Relaxed structures from a DFT study of interstitial Ta in SnO2 (P42/mnm)

They can include metastable forms and reference structures, such as a clean host or a free molecule. Learned potentials proposed many of the starting structures, and made any amorphous part.

A periodic cell (O48Sn24Ta, charge +3), relaxed in r2SCAN:
73
Lattice="9.5187 0 0 0 9.5187 0 0 0 9.6027" pbc="T T T"
Ta 2.905 0.047 0.003
Sn 9.348 0.053 0
O 1.466 1.534 -0.001
O 6.332 1.551 0
O 8.146 3.246 0
O 3.333 3.288 0.001
Sn 9.46 4.739 0
Sn 4.789 4.775 0
O 1.312 6.215 0
O 6.131 6.348 0
O 3.307 7.716 0
O 7.842 8.189 0.001
O 1.179 8.75 1.413
O 3.558 0.88 1.627
O 8.575 0.909 1.638
Sn 7.166 2.448 1.639
O 5.747 3.909 1.592
O 0.928 3.963 1.625
O 3.776 5.567 1.621
O 8.557 5.632 1.599
Sn 2.359 2.608 1.683
Sn 2.278 6.912 1.663
Sn 7.173 7.046 1.677
O 5.86 8.578 1.847
O 3.303 8.004 3.128
Sn 0.053 0.032 3.212
O 6.105 1.504 3.154
O 1.385 1.571 3.184
O 8.084 3.25 3.241
Sn 4.808 4.769 3.232
O 8.246 7.989 3.18
Sn 4.712 9.507 3.23
O 3.374 3.299 3.256
Sn 9.455 4.753 3.25
O 6.229 6.226 3.257
O 1.34 6.256 3.278
O 3.737 0.86 4.801
O 8.532 0.852 4.802
Sn 7.086 2.312 4.801
Sn 2.353 2.393 4.801
O 5.718 3.831 4.801
O 0.943 3.874 4.802
O 3.828 5.689 4.802
O 8.514 5.654 4.801
Sn 2.418 7.169 4.802
Sn 7.188 7.214 4.802
O 5.713 8.64 4.801
O 1.048 8.704 4.801
O 3.375 3.297 6.346
O 6.23 6.224 6.348
O 1.34 6.256 6.326
Sn 0.053 0.031 6.392
O 6.104 1.506 6.448
O 1.389 1.567 6.418
O 8.084 3.251 6.361
Sn 4.808 4.768 6.371
Sn 9.455 4.754 6.353
O 8.251 7.984 6.423
Sn 4.712 9.509 6.373
O 3.303 8.006 6.476
O 5.868 8.584 7.752
Sn 2.36 2.608 7.92
Sn 2.28 6.913 7.94
Sn 7.173 7.046 7.926
O 3.56 0.882 7.979
O 8.577 0.91 7.965
Sn 7.167 2.447 7.964
O 5.746 3.907 8.011
O 0.927 3.961 7.977
O 3.777 5.567 7.982
O 8.557 5.632 8.005
O 1.181 8.751 8.192
Sn 5.561 9.258 9.6

A periodic cell (O48Sn24Ta, charge +5), relaxed in r2SCAN:
73
Lattice="9.5187 0 0 0 9.5187 0 0 0 9.6027" pbc="T T T"
Sn 9.246 0.105 0.001
O 1.366 1.586 0.001
O 6.239 1.562 0
O 3.345 3.279 0
O 8.125 3.256 0
Sn 4.794 4.786 0
Sn 9.491 4.753 0
O 1.404 6.255 0
O 6.151 6.336 0
O 3.461 7.894 0
O 7.745 8.251 0.001
Sn 5.733 9.214 0.001
O 3.685 0.804 1.446
O 1.156 8.787 1.362
Sn 7.147 2.489 1.648
O 5.742 3.937 1.597
O 0.938 3.969 1.622
O 3.787 5.576 1.617
O 8.595 5.665 1.581
O 8.527 0.928 1.657
Sn 2.393 2.639 1.681
Sn 2.337 6.953 1.669
Sn 7.152 7.008 1.688
O 5.7 8.495 1.784
O 1.463 1.524 3.136
O 6.11 1.493 3.144
O 8.192 8.037 3.148
O 3.272 8.055 3.142
Sn 4.705 0.004 3.234
Sn 0.037 0.055 3.213
O 8.081 3.282 3.243
Sn 4.802 4.783 3.244
O 3.412 3.269 3.256
Sn 9.467 4.773 3.25
O 6.22 6.24 3.275
O 1.341 6.284 3.253
O 3.735 0.871 4.802
O 8.556 0.902 4.802
Sn 7.083 2.331 4.802
Sn 2.353 2.385 4.801
O 5.716 3.842 4.801
O 0.953 3.867 4.801
O 3.801 5.696 4.802
O 8.542 5.697 4.802
Sn 2.386 7.182 4.802
Sn 7.196 7.241 4.802
O 1.005 8.709 4.802
O 5.71 8.653 4.801
O 3.412 3.269 6.346
O 6.219 6.24 6.329
Sn 4.706 0.003 6.368
Sn 0.038 0.055 6.391
O 8.081 3.281 6.36
Sn 4.803 4.782 6.359
Sn 9.467 4.772 6.353
O 1.341 6.284 6.35
O 1.463 1.524 6.467
O 6.111 1.492 6.46
O 8.192 8.038 6.455
O 3.272 8.055 6.461
O 5.701 8.496 7.82
O 8.529 0.928 7.948
Sn 2.393 2.639 7.921
Sn 2.338 6.952 7.934
Sn 7.152 7.008 7.915
Sn 7.148 2.488 7.955
O 5.742 3.936 8.006
O 0.938 3.969 7.982
O 3.787 5.575 7.985
O 8.595 5.664 8.023
O 3.683 0.806 8.153
O 1.156 8.786 8.243
Ta 2.669 0.091 9.601

A periodic cell (O48Sn24Ta, charge +2, atomic moments summing to 0.9 μB), relaxed in r2SCAN:
73
Lattice="9.5187 0 0 0 9.5187 0 0 0 9.6027" pbc="T T T"
Sn 9.349 0.056 0.001
O 1.454 1.541 0
O 6.328 1.55 0
O 8.148 3.237 0.001
O 3.345 3.288 0
Sn 9.46 4.734 0.001
Sn 4.788 4.78 0.001
O 1.302 6.216 0
O 6.123 6.352 0.001
O 3.302 7.699 0.002
O 7.858 8.182 0.001
Sn 5.556 9.253 0.001
O 1.181 8.747 1.413
O 3.552 0.877 1.631
O 8.568 0.912 1.646
Sn 7.16 2.44 1.64
O 5.756 3.914 1.591
O 0.937 3.962 1.621
O 3.766 5.557 1.627
O 8.551 5.624 1.597
Sn 2.366 2.596 1.675
Sn 2.279 6.918 1.663
Sn 7.176 7.053 1.673
O 5.881 8.592 1.855
O 3.312 7.999 3.132
Sn 0.054 0.032 3.212
O 6.097 1.515 3.162
O 1.383 1.576 3.185
O 8.088 3.254 3.24
Sn 4.808 4.767 3.231
Sn 9.458 4.752 3.248
O 8.255 7.982 3.181
Sn 4.71 9.513 3.226
O 3.379 3.295 3.256
O 6.224 6.229 3.253
O 1.335 6.255 3.279
O 8.528 0.85 4.803
O 3.729 0.859 4.803
Sn 7.091 2.316 4.802
Sn 2.354 2.393 4.802
O 5.725 3.838 4.801
O 0.949 3.877 4.801
O 3.824 5.683 4.803
O 8.51 5.651 4.802
Sn 2.42 7.168 4.802
Sn 7.189 7.216 4.802
O 5.72 8.646 4.799
O 1.056 8.707 4.802
O 3.378 3.296 6.348
O 1.335 6.256 6.325
Sn 0.055 0.032 6.392
O 6.098 1.514 6.441
O 1.381 1.577 6.418
O 8.088 3.254 6.364
Sn 4.808 4.768 6.373
Sn 9.456 4.755 6.356
O 6.224 6.23 6.35
O 8.256 7.982 6.423
Sn 4.712 9.511 6.375
O 3.314 7.997 6.472
O 5.882 8.595 7.748
Sn 2.362 2.601 7.927
Sn 2.279 6.919 7.942
Sn 7.176 7.054 7.931
O 3.546 0.88 7.969
O 8.57 0.912 7.96
Sn 7.16 2.44 7.963
O 5.755 3.914 8.011
O 0.934 3.965 7.98
O 3.767 5.559 7.98
O 8.549 5.624 8.01
O 1.182 8.746 8.182
Ta 2.889 0.039 9.597

A periodic cell (O48Sn24Ta, charge +4, atomic moments summing to 0.8 μB), relaxed in r2SCAN:
73
Lattice="9.5187 0 0 0 9.5187 0 0 0 9.6027" pbc="T T T"
Ta 2.834 0.06 0.002
Sn 9.325 0.058 0
O 1.441 1.537 0
O 6.274 1.567 0
O 8.143 3.239 0.001
O 3.336 3.281 0
Sn 9.478 4.738 0
Sn 4.792 4.767 0
O 1.353 6.223 0
O 6.144 6.329 0
O 3.381 7.772 0
O 7.776 8.229 0
Sn 5.686 9.232 -0.001
O 1.189 8.762 1.383
O 3.617 0.866 1.563
O 8.555 0.904 1.638
Sn 7.162 2.458 1.643
O 5.75 3.915 1.596
O 0.932 3.957 1.623
O 3.787 5.568 1.619
O 8.575 5.641 1.588
Sn 2.376 2.615 1.683
Sn 2.309 6.923 1.662
Sn 7.159 7.018 1.682
O 5.762 8.518 1.814
O 6.114 1.486 3.148
O 3.285 8.025 3.135
Sn 0.043 0.04 3.213
O 1.418 1.544 3.164
O 8.086 3.257 3.242
Sn 4.804 4.768 3.237
Sn 9.462 4.757 3.249
O 8.213 8.011 3.16
Sn 4.706 9.511 3.236
O 3.385 3.286 3.258
O 6.227 6.224 3.267
O 1.341 6.264 3.263
O 3.735 0.864 4.801
O 8.542 0.87 4.802
Sn 7.085 2.315 4.802
Sn 2.35 2.388 4.801
O 5.717 3.827 4.801
O 0.945 3.866 4.801
O 3.819 5.688 4.802
O 8.531 5.673 4.802
Sn 2.404 7.169 4.801
Sn 7.191 7.219 4.802
O 5.71 8.64 4.802
O 1.02 8.695 4.801
O 3.386 3.284 6.345
O 6.228 6.223 6.337
O 1.342 6.264 6.34
Sn 0.044 0.039 6.391
O 1.42 1.542 6.439
O 8.086 3.257 6.361
Sn 4.805 4.767 6.366
Sn 9.462 4.757 6.354
O 8.214 8.01 6.443
Sn 4.706 9.512 6.368
O 6.113 1.487 6.456
O 3.284 8.027 6.468
O 5.765 8.52 7.786
Sn 2.377 2.614 7.921
Sn 2.31 6.924 7.941
Sn 7.16 7.018 7.921
O 3.617 0.866 8.041
O 8.556 0.904 7.965
Sn 7.163 2.458 7.96
O 5.749 3.914 8.007
O 0.932 3.955 7.979
O 3.787 5.567 7.984
O 8.575 5.64 8.015
O 1.188 8.761 8.22

A periodic cell (O96Sn48Ta, charge +3), relaxed in r2SCAN:
145
Lattice="-9.5187 -9.5187 0 9.5187 -9.5187 0 0 -9.5187 9.6027" pbc="T T T"
O 1.494 -17.519 0
O -1.411 -15.758 0
O 3.298 -15.716 0
Sn -0.021 -14.256 0
Sn 4.759 -14.234 0
O 1.426 -12.817 0
O 6.21 -12.796 0
O -3.365 -12.739 0
O -6.182 -11.296 0
O 3.299 -10.976 0
O -1.763 -10.771 0
Sn -3.869 -9.777 0.001
Sn -0.034 -9.46 0
Sn 4.761 -9.517 0
Sn 9.379 -9.494 0
Ta -6.55 -9.449 0
O 6.257 -8.075 0
O 1.423 -8.025 0
O -3.243 -7.914 0
O -1.438 -6.193 0
O 3.315 -6.215 0
Sn -0.028 -4.782 0
Sn 4.769 -4.774 0
O 1.38 -3.328 0
O -1.404 -1.508 0
O -8.301 -10.278 1.431
O -0.898 -18.106 1.619
Sn -2.38 -16.638 1.604
O -3.793 -15.165 1.593
O 0.879 -15.129 1.615
O -5.694 -13.417 1.623
O -0.93 -13.355 1.587
O 3.792 -13.367 1.605
Sn 2.351 -11.885 1.591
Sn 7.138 -11.9 1.6
O 0.856 -10.455 1.566
O 5.712 -10.425 1.586
O -5.924 -8.612 1.633
O -0.977 -8.585 1.614
O 3.828 -8.59 1.582
Sn -2.363 -7.058 1.633
Sn 2.379 -7.129 1.592
O -3.842 -5.642 1.602
O 0.948 -5.646 1.614
O -0.94 -3.844 1.606
Sn 2.356 -16.433 1.692
Sn -7.211 -12.1 1.668
Sn -2.362 -11.985 1.684
O -3.715 -10.492 1.873
O -1.362 -20.49 3.148
Sn 0.05 -18.997 3.213
O -3.325 -17.565 3.181
O 1.42 -17.488 3.209
O -6.196 -15.749 3.191
O -1.45 -15.739 3.206
Sn -4.739 -14.304 3.224
Sn -0.035 -14.246 3.243
Sn 4.775 -14.229 3.211
O 1.423 -12.795 3.201
O 6.215 -12.779 3.195
O -6.23 -11.008 3.168
O -1.375 -11.039 3.236
O 3.298 -10.964 3.172
Sn -0.011 -9.514 3.196
Sn 4.752 -9.511 3.167
O 1.429 -8.052 3.174
O -3.388 -8.024 3.175
O -1.456 -6.23 3.236
Sn -0.032 -4.778 3.205
O 3.336 -15.698 3.269
O -3.284 -12.864 3.266
O -8.148 -12.799 3.269
Sn -4.798 -9.524 3.267
Sn -2.357 -21.377 4.768
Sn 2.391 -21.395 4.83
O 0.974 -19.906 4.793
O -0.954 -18.134 4.801
O 3.788 -18.132 4.825
Sn -2.409 -16.682 4.794
Sn 7.109 -16.682 4.808
Sn 2.361 -16.647 4.843
O -8.591 -15.18 4.795
O -3.829 -15.202 4.82
O 0.927 -15.181 4.808
O 5.69 -15.202 4.783
O -0.96 -13.36 4.827
O 8.558 -13.36 4.776
O -5.69 -13.339 4.792
O 3.828 -13.339 4.811
Sn -2.357 -11.858 4.835
Sn 2.391 -11.877 4.773
O -3.822 -10.419 4.848
O 0.977 -10.385 4.81
O 5.697 -10.419 4.756
O -0.956 -8.617 4.801
O 3.788 -8.614 4.778
Sn 2.361 -7.128 4.76
Sn -4.798 -19.043 6.336
O -6.183 -15.698 6.334
O 6.234 -12.864 6.336
O 1.371 -12.8 6.333
Sn -0.034 -23.765 6.36
O 1.423 -22.314 6.402
O -1.378 -20.555 6.367
O 3.298 -20.483 6.431
Sn -0.011 -19.033 6.407
Sn 4.752 -19.03 6.436
O 1.43 -17.571 6.429
O 6.194 -17.565 6.421
O -3.387 -17.544 6.428
O -1.457 -15.748 6.367
O 3.322 -15.748 6.412
O 8.069 -15.74 6.396
Sn -0.032 -14.297 6.398
Sn 4.779 -14.304 6.379
Sn -4.744 -14.228 6.392
O -3.304 -12.779 6.408
O 3.29 -11.009 6.435
Sn 0.05 -9.478 6.39
O 1.417 -7.967 6.394
O -1.362 -10.972 6.454
O -3.716 -20.011 7.732
Sn -2.363 -21.504 7.919
Sn -7.164 -16.433 7.911
Sn 2.307 -12.1 7.935
O 0.88 -24.646 7.988
O -0.93 -22.873 8.016
O 3.792 -22.885 7.998
Sn 2.351 -21.404 8.013
O 0.856 -19.975 8.038
O 5.712 -19.944 8.016
O -5.925 -18.131 7.969
O -0.977 -18.103 7.99
O 3.828 -18.109 8.021
O 8.62 -18.107 7.984
Sn -2.363 -16.576 7.97
Sn 2.379 -16.648 8.011
Sn 7.139 -16.638 7.999
O -3.842 -15.16 8
O 0.947 -15.165 7.99
O 5.725 -15.165 8.009
O -0.94 -13.364 7.996
O 3.825 -13.416 7.981
Sn -2.381 -11.9 8.003
O 1.215 -10.279 8.168

A periodic cell (O96Sn48Ta, charge +5), relaxed in r2SCAN:
145
Lattice="-9.5187 -9.5187 0 9.5187 -9.5187 0 0 -9.5187 9.6027" pbc="T T T"
O 1.431 -17.538 0
O -1.434 -15.775 0
O 3.282 -15.726 0
Sn -0.051 -14.258 0
Sn 4.719 -14.209 0
O -3.336 -12.861 0
O 1.366 -12.775 0
O 6.168 -12.786 0
O -6.104 -11.198 0
O -1.515 -11.019 0
O 3.248 -10.967 0
Sn 0.128 -9.521 0
Sn 4.736 -9.523 0
Sn 9.311 -9.51 0
Ta -6.66 -9.43 0
O 6.234 -8.084 0
O 1.393 -7.992 0
O -3.493 -7.757 0
O -1.435 -6.205 0
O 3.297 -6.239 0
Sn -0.017 -4.756 0
Sn 4.752 -4.827 0
O 1.411 -3.296 0
O -1.433 -1.54 0
O -8.292 -10.265 1.389
O -1.212 -8.729 1.447
O -5.853 -8.645 1.521
O -0.927 -18.131 1.63
Sn -2.401 -16.654 1.609
O -3.818 -15.188 1.613
O 0.876 -15.138 1.605
O -5.692 -13.434 1.613
O -0.958 -13.4 1.617
O 3.747 -13.381 1.607
Sn 2.34 -11.899 1.604
Sn 7.103 -11.914 1.606
O -3.767 -10.469 1.594
O 0.884 -10.421 1.622
O 5.686 -10.429 1.597
O 3.794 -8.607 1.596
Sn 2.369 -7.131 1.602
Sn -2.406 -6.958 1.634
O -3.867 -5.578 1.613
O 0.942 -5.639 1.606
O -0.972 -3.869 1.604
Sn 2.361 -16.425 1.69
Sn -7.168 -12.084 1.657
Sn -2.445 -12.094 1.688
O -1.373 -20.508 3.144
O -6.208 -11.002 3.146
O -3.38 -8.03 3.131
Sn 0.025 -19.007 3.216
O -3.348 -17.574 3.195
O 1.433 -17.527 3.171
O -6.223 -15.784 3.208
O -1.459 -15.763 3.214
Sn -4.779 -14.338 3.233
Sn -0.036 -14.272 3.248
Sn 4.729 -14.21 3.227
O -8.154 -12.77 3.242
O 1.4 -12.793 3.21
O 6.178 -12.77 3.208
O -1.468 -11.034 3.188
O 3.298 -10.985 3.188
Sn -4.759 -9.545 3.191
Sn -0.088 -9.529 3.194
Sn 4.734 -9.52 3.195
O 1.343 -8.048 3.155
O -1.431 -6.259 3.232
Sn -0.024 -4.767 3.206
O 3.332 -15.724 3.27
O -3.368 -12.849 3.288
Sn -2.369 -21.384 4.765
Sn 2.37 -21.385 4.819
O -3.817 -19.93 4.804
O 0.939 -19.907 4.8
O 3.781 -18.159 4.773
O -0.99 -18.148 4.809
Sn -2.433 -16.684 4.797
Sn 2.336 -16.695 4.835
Sn 7.085 -16.684 4.806
O -3.845 -15.204 4.834
O 0.925 -15.198 4.811
O 5.673 -15.204 4.769
O -5.739 -13.355 4.776
O -0.973 -13.366 4.824
O 3.78 -13.355 4.826
O 8.546 -13.366 4.779
Sn -2.369 -11.865 4.838
Sn 2.37 -11.867 4.784
O -3.817 -10.411 4.798
O 0.939 -10.388 4.803
O -0.99 -8.63 4.793
O 3.781 -8.64 4.829
Sn 2.336 -7.177 4.768
O 0.926 -5.68 4.791
O -6.187 -15.724 6.333
O 6.151 -12.85 6.314
Sn -0.036 -23.791 6.354
O 1.399 -22.311 6.393
O -1.468 -20.553 6.414
O 3.298 -20.503 6.414
Sn -4.76 -19.064 6.411
Sn -0.088 -19.048 6.408
Sn 4.734 -19.038 6.407
O 1.342 -17.567 6.448
O 6.17 -17.574 6.407
O -1.431 -15.778 6.37
O 3.295 -15.784 6.395
O 8.06 -15.763 6.388
Sn -0.024 -14.286 6.397
Sn 4.739 -14.338 6.37
Sn -4.79 -14.21 6.375
O -3.341 -12.77 6.394
O 1.364 -12.771 6.36
Sn 0.025 -9.489 6.386
O 1.433 -8.008 6.432
O -3.38 -17.549 6.472
O -1.373 -10.989 6.458
O 3.31 -11.002 6.457
Sn -2.446 -21.614 7.914
Sn -7.158 -16.426 7.912
Sn 2.351 -12.084 7.946
O 0.876 -24.656 7.997
O -0.958 -22.919 7.985
O 3.746 -22.899 7.995
Sn 2.34 -21.417 7.998
O -3.768 -19.989 8.007
O 0.883 -19.939 7.981
O 5.686 -19.948 8.005
O 3.794 -18.125 8.006
O 8.591 -18.131 7.972
Sn 2.369 -16.65 8.001
Sn 7.117 -16.654 7.993
Sn -2.406 -16.476 7.969
O 0.942 -15.158 7.997
O 5.7 -15.188 7.989
O -3.867 -15.096 7.989
O -0.972 -13.387 7.998
O 3.827 -13.434 7.99
Sn -2.416 -11.914 7.997
O -5.852 -18.164 8.082
O -1.214 -18.249 8.157
O 1.226 -10.265 8.213
Sn -2.944 -19.12 9.601

A periodic cell (O96Sn48Ta, charge +4, atomic moments summing to 0.8 μB), relaxed in r2SCAN:
145
Lattice="-9.5187 -9.5187 0 9.5187 -9.5187 0 0 -9.5187 9.6027" pbc="T T T"
O 1.463 -17.528 0
O -1.413 -15.778 0
O 3.29 -15.731 0
Sn -0.021 -14.278 0
Sn 4.749 -14.236 0
O -3.358 -12.764 0
O 1.419 -12.833 0
O 6.202 -12.809 0
O -6.107 -11.255 0
O 3.286 -10.989 0
O -1.784 -10.779 0
Sn -3.737 -9.81 0
Sn -0.021 -9.462 0
Sn 4.754 -9.533 0
Sn 9.344 -9.506 0
Ta -6.627 -9.448 0
O 6.26 -8.096 0
O 1.421 -8.033 0
O -3.315 -7.914 0
O -1.455 -6.207 0
O 3.309 -6.227 0
Sn -0.023 -4.787 0
Sn 4.767 -4.8 0
O 1.408 -3.324 0
O -1.414 -1.526 0
O -8.272 -10.275 1.393
O -0.9 -18.123 1.629
Sn -2.388 -16.653 1.606
O -3.794 -15.176 1.597
O 0.877 -15.151 1.617
O -5.679 -13.421 1.62
O -0.929 -13.372 1.588
O 3.778 -13.384 1.606
Sn 2.341 -11.899 1.59
Sn 7.128 -11.916 1.601
O 0.837 -10.472 1.566
O 5.705 -10.441 1.587
O -5.877 -8.636 1.573
O -1.009 -8.603 1.598
O 3.824 -8.602 1.582
Sn -2.375 -7.054 1.634
Sn 2.376 -7.141 1.592
O -3.859 -5.653 1.602
O 0.941 -5.657 1.61
O -0.943 -3.857 1.602
Sn 2.366 -16.436 1.696
Sn -7.186 -12.104 1.669
Sn -2.378 -12.031 1.695
O -3.806 -10.551 1.821
O -1.361 -20.504 3.144
Sn 0.042 -19.004 3.224
O -3.329 -17.582 3.185
O 1.448 -17.525 3.193
O -6.206 -15.759 3.191
O -1.455 -15.754 3.207
Sn -4.748 -14.323 3.228
Sn -0.038 -14.266 3.245
Sn 4.766 -14.234 3.213
O 1.414 -12.81 3.199
O 6.211 -12.792 3.196
O -6.244 -11.003 3.174
O -1.424 -11.028 3.22
O 3.287 -10.977 3.171
Sn -0.029 -9.523 3.189
Sn 4.746 -9.528 3.166
O -3.387 -8.053 3.162
O 1.417 -8.066 3.17
O -1.466 -6.236 3.236
Sn -0.033 -4.787 3.204
O 3.34 -15.719 3.274
O -3.297 -12.877 3.277
O -8.148 -12.804 3.258
Sn -4.805 -9.534 3.272
Sn -2.36 -21.386 4.763
Sn 2.378 -21.409 4.832
O 0.956 -19.921 4.8
O -0.958 -18.139 4.806
O 3.785 -18.142 4.826
Sn -2.417 -16.692 4.796
Sn 2.354 -16.665 4.847
Sn 7.101 -16.692 4.807
O -3.838 -15.217 4.825
O 0.921 -15.2 4.808
O 5.681 -15.217 4.778
O -0.958 -13.363 4.825
O 3.819 -13.35 4.813
O 8.561 -13.363 4.778
O -5.7 -13.35 4.79
Sn -2.36 -11.868 4.84
Sn 2.378 -11.89 4.771
O -3.829 -10.432 4.84
O 0.957 -10.402 4.803
O 5.689 -10.433 4.763
O -0.958 -8.621 4.797
O 3.784 -8.624 4.777
Sn 2.354 -7.146 4.756
O 0.922 -5.681 4.795
Sn -4.805 -19.053 6.331
O -6.179 -15.719 6.329
O 6.221 -12.876 6.325
O 1.371 -12.804 6.345
Sn -0.038 -23.785 6.358
O 1.414 -22.328 6.403
O -1.425 -20.546 6.383
O 3.287 -20.495 6.431
Sn -0.029 -19.042 6.415
Sn 4.746 -19.047 6.437
O -3.386 -17.572 6.44
O 1.417 -17.585 6.433
O 6.19 -17.581 6.418
O -1.466 -15.755 6.367
O 3.312 -15.759 6.412
O 8.064 -15.754 6.396
Sn -0.033 -14.306 6.398
Sn 4.771 -14.323 6.375
Sn -4.753 -14.234 6.39
O -3.308 -12.791 6.406
O 3.275 -11.003 6.429
Sn 0.042 -9.486 6.379
O 1.446 -8.005 6.41
O -1.36 -10.985 6.458
O -3.806 -20.069 7.782
Sn -2.378 -21.55 7.908
Sn -7.153 -16.436 7.907
Sn 2.333 -12.104 7.934
O 0.877 -24.669 7.986
O -0.929 -22.891 8.015
O 3.778 -22.902 7.997
Sn 2.34 -21.417 8.013
O 0.836 -19.991 8.037
O 5.705 -19.96 8.015
O -5.876 -18.155 8.03
O -1.01 -18.121 8.005
O 3.825 -18.121 8.021
O 8.618 -18.124 7.973
Sn 2.376 -16.66 8.011
Sn 7.131 -16.653 7.997
Sn -2.375 -16.572 7.969
O -3.859 -15.171 8.001
O 0.941 -15.176 7.993
O 5.724 -15.176 8.006
O -0.943 -13.375 8.001
O 3.839 -13.421 7.983
Sn -2.39 -11.916 8.002
O 1.245 -10.275 8.208

A periodic cell (O48Sn24Ta, charge +5), relaxed in r2SCAN:
73
Lattice="9.5187 0 0 0 9.5187 0 0 0 9.6027" pbc="T T T"
O 6.245 6.076 0.042
O 3.277 8.175 0.045
O 6.253 1.473 0.07
O 3.259 3.267 0.076
Sn 2.121 2.343 1.518
Sn 7.376 2.409 1.519
O 3.823 5.732 1.508
Sn 7.233 7.113 1.543
O 5.727 8.531 1.471
O 8.732 0.96 1.585
O 0.779 3.792 1.584
O 8.643 5.703 1.609
Sn 2.297 7.139 1.553
O 0.862 8.543 1.605
O 4.017 1.084 1.812
O 5.503 3.624 1.825
O 6.379 1.296 3.207
O 1.5 1.39 3.196
Ta 4.734 2.316 3.178
O 3.142 3.432 3.197
O 8.018 3.353 3.197
Sn 0.011 4.798 3.202
Sn 4.628 5.184 3.208
O 1.537 6.14 3.201
O 6.174 6.394 3.201
O 3.288 7.946 3.201
O 7.972 8.124 3.201
Sn 4.952 8.964 3.2
Sn 9.508 9.463 3.201
O 4.01 1.094 4.576
O 5.495 3.637 4.558
O 8.73 0.961 4.815
O 0.786 3.789 4.815
O 8.644 5.702 4.793
O 0.863 8.547 4.797
Sn 2.133 2.341 4.875
Sn 7.368 2.407 4.871
O 3.816 5.739 4.902
Sn 2.292 7.139 4.851
Sn 7.234 7.114 4.857
O 5.721 8.528 4.931
O 6.244 1.48 6.327
O 3.261 3.266 6.328
Sn 4.788 0.035 6.427
Sn 4.719 4.71 6.424
Sn 0.01 4.804 6.444
O 6.248 6.074 6.357
O 1.495 6.196 6.442
O 8.025 8.058 6.445
O 3.271 8.179 6.358
Sn 9.503 9.457 6.444
O 1.512 1.324 6.458
O 8.003 3.417 6.456
O 8.594 0.944 8.002
O 3.929 1.014 8.002
Sn 2.398 2.384 8.004
Sn 7.113 2.36 8.001
O 5.578 3.728 8.002
O 0.917 3.796 8.002
O 3.858 5.703 8
O 8.609 5.731 8
Sn 7.071 7.072 8.002
Sn 2.439 7.186 8.004
O 0.908 8.533 8.001
O 5.655 8.557 7.996
O 1.508 1.32 9.542
O 8.009 3.419 9.539
Sn 4.795 0.03 9.568
Sn 4.716 4.712 9.576
Sn 0.009 4.812 9.557
O 1.503 6.192 9.566
O 8.024 8.057 9.557
Sn 9.502 9.451 9.56

A periodic cell (O48Sn24Ta, charge +5), relaxed in HSE06:
73
Lattice="9.5187 0 0 0 9.5187 0 0 0 9.6027" pbc="T T T"
Sn 9.253 0.094 0
O 1.367 1.579 0.001
O 6.255 1.55 0
O 3.317 3.29 0
O 8.113 3.27 0
Sn 4.791 4.78 0
Sn 9.492 4.761 0
O 1.422 6.25 0
O 6.169 6.323 0
O 3.452 7.902 0
O 7.743 8.253 0.001
Sn 5.76 9.219 0.001
O 3.673 0.804 1.445
O 1.156 8.789 1.356
O 8.535 0.926 1.645
Sn 7.148 2.491 1.647
O 5.726 3.923 1.596
O 0.929 3.964 1.62
O 3.802 5.591 1.616
O 8.599 5.669 1.585
Sn 2.379 2.636 1.68
Sn 2.344 6.954 1.667
Sn 7.155 7.007 1.69
O 5.707 8.506 1.77
O 1.461 1.529 3.144
O 6.117 1.489 3.146
O 3.271 8.052 3.147
Sn 0.029 0.062 3.215
O 3.389 3.28 3.247
O 8.069 3.285 3.24
Sn 4.799 4.782 3.242
Sn 9.471 4.77 3.25
O 1.361 6.276 3.246
O 8.181 8.04 3.152
Sn 4.71 9.517 3.237
O 6.23 6.235 3.269
O 3.752 0.873 4.802
O 8.559 0.909 4.801
Sn 7.079 2.336 4.802
Sn 2.359 2.385 4.801
O 5.702 3.84 4.801
O 0.945 3.863 4.802
O 3.813 5.698 4.801
O 8.559 5.697 4.802
Sn 2.385 7.178 4.802
Sn 7.199 7.229 4.802
O 5.704 8.643 4.801
O 0.989 8.706 4.802
O 6.229 6.236 6.334
Sn 0.029 0.062 6.388
O 3.389 3.28 6.355
O 8.07 3.284 6.364
Sn 4.799 4.782 6.361
Sn 9.47 4.77 6.354
O 1.361 6.276 6.358
Sn 4.711 9.516 6.367
O 1.461 1.529 6.459
O 6.117 1.489 6.458
O 8.181 8.041 6.451
O 3.271 8.052 6.457
O 5.707 8.507 7.835
Sn 2.379 2.637 7.923
Sn 2.344 6.953 7.936
Sn 7.155 7.007 7.913
O 8.536 0.926 7.958
Sn 7.148 2.49 7.956
O 5.727 3.923 8.007
O 0.929 3.964 7.984
O 3.802 5.59 7.987
O 8.599 5.668 8.018
O 3.67 0.805 8.154
O 1.157 8.789 8.248
Ta 2.673 0.094 9.601
